Relaxed structures: BaNiSe2O8

In BaNiSe2O8, one O atom in 32 (3-fold site) was replaced by N, P or Br. All runs used one cell of 48 atoms, in which the atoms and the lattice relaxed.

N substituting for O (3-fold site) in BaNiSe2O8 (R-3), 1 in 32, spin-polarized, relaxed in r2SCAN:
48
Lattice="-0.012 -5.787 -7.5237 5.0156 2.8884 -7.5121 4.9947 -2.8626 7.508" pbc="T T T"
Ni 2.505 -4.334 -11.269
O 5.859 -4.224 -10.072
O 5.733 -1.464 -10.1
O 3.411 -2.96 -10.046
Se 5.01 -2.874 -9.637
O 5.024 -2.864 -7.982
Ba -0.006 -5.784 -7.513
Ba 4.995 -5.769 -7.525
Ba 2.511 -1.446 -7.528
Ba 7.505 -1.424 -7.5
O 2.506 -4.323 -7.077
O 7.494 -4.316 -7.068
O 4.991 0.016 -7.065
Se 2.495 -4.325 -5.422
Se 7.488 -4.327 -5.414
Se 5.001 0.011 -5.41
O 1.745 -5.734 -4.996
O 6.738 -5.731 -4.981
O 4.084 -4.269 -4.975
O 9.077 -4.289 -4.963
O 1.648 -2.976 -4.985
O 6.639 -2.983 -4.967
O 4.261 -1.4 -4.975
O 6.595 0.073 -4.983
O 4.17 1.364 -4.961
Ni 4.992 -2.886 -3.759
O 3.396 -5.841 -2.555
O 8.271 -0.061 -2.63
O 5.838 -7.118 -2.548
O 5.729 -4.363 -2.541
O 3.345 -2.79 -2.545
O 8.349 -2.796 -2.515
O 0.912 -1.496 -2.545
O 5.908 -1.499 -2.548
O 3.256 -0.035 -2.535
Se 4.985 -5.773 -2.109
Se 2.502 -1.44 -2.105
Se 7.501 -1.432 -2.12
O 4.98 -5.778 -0.455
O 7.505 -1.376 -0.469
O 2.504 -1.442 -0.449
O 5.03 -2.929 0.472
Se 5.022 -2.881 2.134
O 6.631 -2.755 2.524
O 4.155 -1.524 2.529
N 4.201 -4.379 2.557
Ni 4.95 -5.709 3.704
Ni 2.497 -1.425 3.736

N substituting for O (3-fold site) in BaNiSe2O8 (R-3), 1 in 32, spin-polarized, relaxed in PBEsol:
48
Lattice="-0.0113 -5.7552 -7.4897 4.9817 2.867 -7.4743 4.9603 -2.8416 7.4697" pbc="T T T"
Ni 2.487 -4.317 -11.218
O 5.704 -1.433 -10.064
O 5.834 -4.224 -10.027
O 3.358 -2.95 -9.999
Se 4.975 -2.858 -9.597
O 4.992 -2.843 -7.931
Ba -0.004 -5.753 -7.479
O 2.489 -4.303 -7.051
O 7.445 -4.297 -7.046
O 4.955 0.017 -7.04
Se 2.483 -4.305 -5.385
Se 7.435 -4.306 -5.382
Se 4.967 0.008 -5.374
O 1.717 -5.724 -4.963
O 6.675 -5.722 -4.951
O 1.636 -2.933 -4.952
O 6.581 0.069 -4.954
O 9.042 -4.278 -4.932
O 4.089 -4.248 -4.946
O 6.586 -2.941 -4.939
O 4.218 -1.42 -4.947
O 4.13 1.379 -4.927
Ni 2.474 -7.169 -3.772
Ni 4.961 -2.871 -3.744
O 3.347 -5.802 -2.553
O 0.874 -1.484 -2.556
O 5.841 -1.49 -2.55
O 8.228 -0.027 -2.621
O 5.813 -7.102 -2.545
O 5.71 -4.313 -2.537
O 3.337 -2.801 -2.54
O 8.31 -2.8 -2.513
O 3.25 -0.016 -2.533
Se 4.954 -5.739 -2.112
Se 2.483 -1.435 -2.113
Se 7.45 -1.42 -2.127
O 7.453 -1.369 -0.464
O 4.95 -5.744 -0.446
O 2.472 -1.435 -0.445
Ba 2.488 -4.284 0.031
Ba 7.444 -4.275 -0.011
Ba 4.97 0 0.009
O 4.983 -2.895 0.462
Se 4.979 -2.879 2.141
N 4.164 -4.386 2.547
O 6.614 -2.735 2.507
O 4.11 -1.493 2.526
Ni 4.907 -5.659 3.661

N substituting for O (3-fold site) in BaNiSe2O8 (R-3), 1 in 32, spin-polarized, relaxed in HSE06:
48
Lattice="-0.0132 -5.8086 -7.6684 5.0288 2.9 -7.6564 5.0149 -2.8768 7.6559" pbc="T T T"
Ba 5.023 -2.902 -15.287
Ni 2.51 -4.35 -11.469
O 5.879 -4.225 -10.285
O 5.745 -1.491 -10.295
O 3.45 -2.979 -10.235
Se 5.039 -2.892 -9.835
O 5.061 -2.888 -8.189
Ba 5.017 -5.781 -7.677
Ba 7.525 -1.429 -7.609
O 2.524 -4.318 -7.169
O 7.505 -4.333 -7.132
O 4.972 0.007 -7.149
Se 2.505 -4.328 -5.522
Se 7.509 -4.347 -5.487
Se 5 0.006 -5.502
O 1.773 -5.737 -5.11
O 4.075 -4.268 -5.062
O 1.646 -3.006 -5.083
O 4.288 -1.396 -5.05
O 6.587 0.085 -5.098
O 6.778 -5.744 -5.05
O 9.086 -4.297 -5.049
O 6.665 -3.019 -5.033
O 4.177 1.344 -5.043
Ni 10.006 -2.852 -3.854
Ni 5.005 -2.897 -3.817
O 8.281 -0.084 -2.738
O 5.855 -7.126 -2.59
O 3.423 -5.883 -2.632
O 5.721 -4.4 -2.579
O 3.352 -2.777 -2.588
O 8.367 -2.786 -2.552
O 0.931 -1.515 -2.578
O 5.945 -1.515 -2.59
O 3.242 -0.047 -2.566
Se 4.987 -5.805 -2.16
Se 7.528 -1.427 -2.18
Se 2.506 -1.448 -2.139
O 4.964 -5.814 -0.514
O 2.514 -1.458 -0.491
O 7.544 -1.33 -0.539
Ba 7.54 -4.336 -0.073
O 5.098 -2.951 0.521
Se 5.057 -2.888 2.171
N 4.228 -4.375 2.591
O 6.633 -2.766 2.61
O 4.175 -1.556 2.551
Ni 2.503 -1.432 3.782

Br substituting for O (3-fold site) in BaNiSe2O8 (R-3), 1 in 32, spin-polarized, relaxed in r2SCAN:
48
Lattice="-0.0851 -5.848 -7.6885 4.943 3.0898 -7.758 5.0436 -3.0488 7.8395" pbc="T T T"
Ba 4.864 -2.716 -15.171
Ni 4.896 -0.063 -11.436
O 5.755 -4.239 -10.352
O 3.285 -2.999 -10.234
O 5.599 -1.487 -10.214
Se 4.884 -2.94 -9.831
O 4.94 -2.957 -8.18
Ba 4.944 -5.769 -7.673
O 4.825 -0.017 -7.188
O 2.412 -4.243 -7.034
O 7.427 -4.348 -6.945
Se 4.969 0.033 -5.531
Se 2.493 -4.37 -5.385
Se 7.382 -4.445 -5.296
O 6.593 0.2 -5.243
O 4.198 1.422 -5.063
O 1.718 -5.797 -5.031
O 4.085 -4.288 -4.972
O 4.304 -1.364 -4.971
O 6.64 -5.864 -4.932
O 8.961 -4.572 -4.767
O 6.584 -3.11 -4.769
O 1.672 -3.109 -4.74
Ni 2.505 1.543 -3.918
Ni 4.943 -2.916 -3.68
O 8.222 -0.078 -2.957
O 5.744 -7.289 -2.692
O 0.844 -1.547 -2.67
O 3.143 0.014 -2.653
O 3.319 -6.006 -2.556
O 5.608 -4.494 -2.463
O 3.321 -2.729 -2.464
O 5.9 -1.518 -2.486
O 8.312 -2.796 -2.416
Se 2.405 -1.373 -2.166
Se 7.52 -1.35 -2.181
Se 4.924 -5.971 -2.141
O 7.611 -1.079 -0.554
O 4.966 -6.061 -0.492
O 2.345 -1.319 -0.508
Ba 2.36 -4.277 -0.248
Ba 7.358 -4.38 0.041
O 5.077 -2.652 0.525
Br 4.232 -5.025 2.188
Se 5.072 -2.622 2.209
O 6.741 -2.639 2.499
O 4.164 -1.232 2.539
Ni 2.527 -1.482 3.796
